Computed properties of LiLaAu4Ge4 (P4mm)

The starting structure is that of LaPt2Ge2 (P4/nmm), with half of the La replaced by Li and Pt replaced by Au in one ordered arrangement.

How was it computed?
Structure relaxed by PBEsol in the program VASP. Relaxed separately: the machine-learned potential MACE-MPA-0.

Computing times, on virtual CPUs of a shared server
Method | k-points | One run
PBEsol (VASP) | 8×8×3 | 3.6 min on 2 CPUs
r2SCAN (VASP) | 8×8×3 | 8.8 min on 2 CPUs
MACE-MPA-0 | n/a | under 1 s on 1 CPU
One run is the wall time to compute the 10-atom cell from scratch, at fixed geometry with those k-points, plus any analysis of its bands, orbitals and charges, which differs between methods.

A machine-learned potential finds that this structure, once disturbed, distorts and gains at least 30 meV per atom. The density of states is a broadened average over interpolated bands, and can be 20% or more from the value at the Fermi level itself.

Where are the atoms?
The crystal is tetragonal (P4mm). Its primitive cell in extended XYZ format, in Å:
10
Lattice="4.3488 0 0 0 4.3488 0 0 0 10.6878" pbc="T T T"
Li 2.174 2.174 8.566
Ge 2.174 0 5.332
Ge 0 2.174 5.332
Ge 0 0 9.162
Ge 2.174 2.174 1.365
La 0 0 2.58
Au 2.174 0 10.614
Au 0 2.174 10.614
Au 0 0 6.701
Au 2.174 2.174 3.86

What does the calculation predict?
Property | Method and value
Formation energy (eV/atom) | PBEsol gives −0.389, MACE-MPA-0 gives −0.363
Volume per atom (Å³) | PBEsol gives 20.21, MACE-MPA-0 gives 21.34
Density of states at E_F (states/eV per atom) | PBEsol gives 0.42

It has no band gap in PBEsol.

What is known of its stability?
At 0 K, MACE-MPA-0 finds it unstable against strain.